Relaxed structures: BaSrGa3Al

Films of BaSrGa3Al with (11-20) faces were cut to different thicknesses. Each has the bulk's composition, and bare surfaces. The in-plane lattice was held at the bulk's, and all atoms relaxed.

The (11-20) surface of BaSrGa3Al (P3m1), 4.4 Å film, relaxed in PBEsol (GPAW):
12
Lattice="9.7848 0 0 0 7.6029 0 0 0 15.1945" pbc="T T F"
Al 4.995 1.115 6.337
Ba 2.436 3.845 6.368
Ga 9.69 1.287 6.577
Sr 7.344 3.849 6.605
Ga 9.773 6.432 6.62
Ga 4.901 6.279 6.849
Ga 4.901 2.478 8.345
Sr 7.344 0.048 8.59
Ga 9.773 2.631 8.575
Ga 9.69 5.089 8.617
Ba 2.436 0.044 8.826
Al 4.995 4.917 8.857

The (11-20) surface of BaSrGa3Al (P3m1), 6.6 Å film, relaxed in PBEsol (GPAW):
18
Lattice="9.7848 0 0 0 7.6029 0 0 0 17.389" pbc="T T F"
Al 5.805 1.202 6.391
Ba 2.415 3.775 6.417
Ga 8.804 1.228 6.517
Sr 7.36 4.081 6.489
Ga 4.773 6.404 6.59
Ga 0.133 6.472 6.599
Ba 2.5 0.155 8.694
Ga 5.195 2.363 8.694
Ga 9.614 2.449 8.694
Al 4.807 4.92 8.694
Ga 0.055 5.009 8.694
Sr 7.313 7.204 8.694
Ga 4.773 6.404 10.799
Ga 0.133 6.472 10.79
Ga 8.804 1.228 10.872
Sr 7.36 4.081 10.9
Al 5.805 1.202 10.998
Ba 2.415 3.775 10.972

The (11-20) surface of BaSrGa3Al (P3m1), 8.8 Å film, relaxed in PBEsol (GPAW):
24
Lattice="9.7848 0 0 0 7.6029 0 0 0 19.5835" pbc="T T F"
Ba 2.458 3.896 6.361
Sr 7.354 4.142 6.485
Al 5.964 1.105 6.641
Ga 4.9 6.404 6.565
Ga 9.757 6.459 6.578
Ga 8.7 1.138 6.692
Ga 0.103 2.519 8.513
Ga 4.822 2.496 8.5
Ba 2.421 0.04 8.657
Al 4.883 5.066 8.732
Ga 9.763 5.075 8.708
Sr 7.37 7.278 9.219
Sr 7.37 3.476 10.364
Al 4.883 1.264 10.852
Ga 9.763 1.273 10.876
Ba 2.421 3.842 10.926
Ga 0.103 6.32 11.07
Ga 4.822 6.298 11.084
Al 5.964 4.906 12.942
Ga 8.7 4.94 12.891
Ga 4.9 2.603 13.019
Ga 9.757 2.658 13.005
Sr 7.354 0.34 13.099
Ba 2.458 0.094 13.222
